Relaxed structures: Pd4Ni

A uniaxial stress strained Pd4Ni along [110]. Positive strain is tensile. Indices refer to the conventional cell of the ordered crystal (I4/mmm). On the cubic axes of the simpler crystal in which Ni and Pd aren't told apart, [110] is of the type <100>. The atoms and the rest of the lattice relaxed, so that the only stress is the imposed one.

Pd4Ni (I4/mmm), spin-polarized, relaxed in PBEsol:
{"group": "I4/mmm", "cell": {"a": 2.717, "c": 18.695}, "sites": [["Ni", "2a", 0, 0, 0], ["Pd", "4e", 0, 0, 0.197], ["Pd", "4e", 0, 0, 0.4092]]}

Pd4Ni (I4/mmm), spin-polarized, relaxed in HSE06:
{"group": "I4/mmm", "cell": {"a": 2.745, "c": 19.144}, "sites": [["Ni", "2a", 0, 0, 0], ["Pd", "4e", 0, 0, 0.1973], ["Pd", "4e", 0, 0, 0.4084]]}

Pd4Ni (I4/mmm), -2% uniaxial strain along [110], spin-polarized, relaxed in PBEsol:
{"group": "Fmmm", "cell": {"a": 3.766, "b": 3.868, "c": 18.88}, "sites": [["Ni", "4a", 0, 0, 0], ["Pd", "8i", 0, 0, 0.197], ["Pd", "8i", 0, 0, 0.409]]}

Pd4Ni (I4/mmm), -2% uniaxial strain along [110], spin-polarized, relaxed in HSE06:
{"group": "Fmmm", "cell": {"a": 3.804, "b": 3.928, "c": 19.246}, "sites": [["Ni", "4a", 0, 0, 0], ["Pd", "8i", 0, 0, 0.1973], ["Pd", "8i", 0, 0, 0.4083]]}

Pd4Ni (I4/mmm), -1% uniaxial strain along [110], spin-polarized, relaxed in PBEsol:
{"group": "Fmmm", "cell": {"a": 3.804, "b": 3.854, "c": 18.788}, "sites": [["Ni", "4a", 0, 0, 0], ["Pd", "8i", 0, 0, 0.197], ["Pd", "8i", 0, 0, 0.4091]]}

Pd4Ni (I4/mmm), -1% uniaxial strain along [110], spin-polarized, relaxed in HSE06:
{"group": "Fmmm", "cell": {"a": 3.843, "b": 3.904, "c": 19.191}, "sites": [["Ni", "4a", 0, 0, 0], ["Pd", "8i", 0, 0, 0.1973], ["Pd", "8i", 0, 0, 0.4084]]}

Pd4Ni (I4/mmm), +1% uniaxial strain along [110], spin-polarized, relaxed in PBEsol:
{"group": "Fmmm", "cell": {"a": 3.831, "b": 3.881, "c": 18.601}, "sites": [["Ni", "4a", 0, 0, 0], ["Pd", "8i", 0, 0, 0.197], ["Pd", "8i", 0, 0, 0.4093]]}

Pd4Ni (I4/mmm), +1% uniaxial strain along [110], spin-polarized, relaxed in HSE06:
{"group": "Fmmm", "cell": {"a": 3.86, "b": 3.921, "c": 19.09}, "sites": [["Ni", "4a", 0, 0, 0], ["Pd", "8i", 0, 0, 0.1973], ["Pd", "8i", 0, 0, 0.4085]]}

Pd4Ni (I4/mmm), +2% uniaxial strain along [110], spin-polarized, relaxed in PBEsol:
{"group": "Fmmm", "cell": {"a": 3.823, "b": 3.919, "c": 18.499}, "sites": [["Ni", "4a", 0, 0, 0], ["Pd", "8i", 0, 0, 0.197], ["Pd", "8i", 0, 0, 0.4093]]}

Pd4Ni (I4/mmm), +2% uniaxial strain along [110], spin-polarized, relaxed in r2SCAN:
{"group": "Fmmm", "cell": {"a": 3.876, "b": 3.965, "c": 18.513}, "sites": [["Ni", "4a", 0, 0, 0], ["Pd", "8i", 0, 0, 0.1968], ["Pd", "8i", 0, 0, 0.4104]]}

Pd4Ni (I4/mmm), +2% uniaxial strain along [110], spin-polarized, relaxed in HSE06:
{"group": "Fmmm", "cell": {"a": 3.839, "b": 3.96, "c": 19.047}, "sites": [["Ni", "4a", 0, 0, 0], ["Pd", "8i", 0, 0, 0.1973], ["Pd", "8i", 0, 0, 0.4085]]}

Pd4Ni (I4/mmm), +2% uniaxial strain along [110], other dimensions held, spin-polarized, relaxed in PBEsol:
{"group": "Fmmm", "cell": {"a": 3.842, "b": 3.919, "c": 18.695}, "sites": [["Ni", "4a", 0, 0, 0], ["Pd", "8i", 0, 0, 0.197], ["Pd", "8i", 0, 0, 0.4093]]}

Pd4Ni (I4/mmm), +2% uniaxial strain along [110], other dimensions held, spin-polarized, relaxed in HSE06:
{"group": "Fmmm", "cell": {"a": 3.882, "b": 3.96, "c": 19.138}, "sites": [["Ni", "4a", 0, 0, 0], ["Pd", "8i", 0, 0, 0.1973], ["Pd", "8i", 0, 0, 0.4086]]}
